Relaxed structures: ScCu2InO4

In ScCu2InO4, every In atom was replaced by Al or Ga. Each began in the structure of ScCu2InO4, and the atoms and the lattice relaxed within its symmetry.

ScCu2GaO4 (P-3m1), held on the lattice of ScCu2InO4, relaxed in PBEsol (VASP):
{"group": "P-3m1", "cell": {"a": 3.256, "c": 11.443}, "sites": [["Cu", "2d", "1/3", "2/3", 0.7525], ["Ga", "1a", 0, 0, 0], ["O", "2d", "1/3", "2/3", 0.5906], ["O", "2d", "1/3", "2/3", 0.9161], ["Sc", "1b", 0, 0, 0.5]]}
